Relaxed structures: MgCuSn

Films of MgCuSn with (110) faces were cut to different thicknesses. Each has the bulk's composition, and bare surfaces. The in-plane lattice was held at the bulk's, and all atoms relaxed.

The (110) surface of MgCuSn (F-43m), 4.4 Å film, relaxed in PBE (VASP):
6
Lattice="6.2476 0 0 0 4.4177 0 0 0 15.2089" pbc="T T F"
Mg 1.562 0 6.503
Sn 4.658 0 6.506
Cu 3.151 2.209 6.585
Cu 0.028 0 8.624
Sn 1.534 2.209 8.703
Mg 4.686 2.209 8.706

The (110) surface of MgCuSn (F-43m), 6.6 Å film, relaxed in PBE (VASP):
9
Lattice="6.2476 0 0 0 4.4177 0 0 0 17.4179" pbc="T T F"
Sn 4.67 0 6.41
Mg 1.546 0 6.538
Cu 3.202 2.209 6.535
Cu 6.184 0 8.709
Sn 1.535 2.209 8.709
Mg 4.684 2.209 8.709
Mg 1.546 0 10.88
Cu 3.202 2.209 10.882
Sn 4.67 0 11.008

The (110) surface of MgCuSn (F-43m), 8.8 Å film, relaxed in PBE (VASP):
12
Lattice="6.2476 0 0 0 4.4177 0 0 0 19.6268" pbc="T T F"
Sn 4.701 0 6.413
Mg 1.555 0 6.521
Cu 3.216 2.209 6.562
Cu 6.184 0 8.709
Sn 1.54 2.209 8.653
Mg 4.671 2.209 8.746
Mg 1.547 0 10.88
Cu 3.06 2.209 10.918
Sn 4.664 0 10.974
Cu 0.092 0 13.065
Mg 4.679 2.209 13.106
Sn 1.577 2.209 13.214

The (110) surface of MgCuSn (F-43m), 11.0 Å film, relaxed in PBE (VASP):
15
Lattice="6.2476 0 0 0 4.4177 0 0 0 21.8358" pbc="T T F"
Sn 4.698 0 6.434
Mg 1.577 0 6.543
Cu 3.227 2.209 6.563
Cu 6.204 0 8.696
Sn 1.551 2.209 8.689
Mg 4.682 2.209 8.741
Mg 1.517 0 10.918
Sn 4.637 0 10.918
Cu 3.076 2.209 10.918
Cu 6.204 0 13.14
Sn 1.551 2.209 13.147
Mg 4.682 2.209 13.094
Mg 1.577 0 15.293
Cu 3.227 2.209 15.273
Sn 4.698 0 15.402
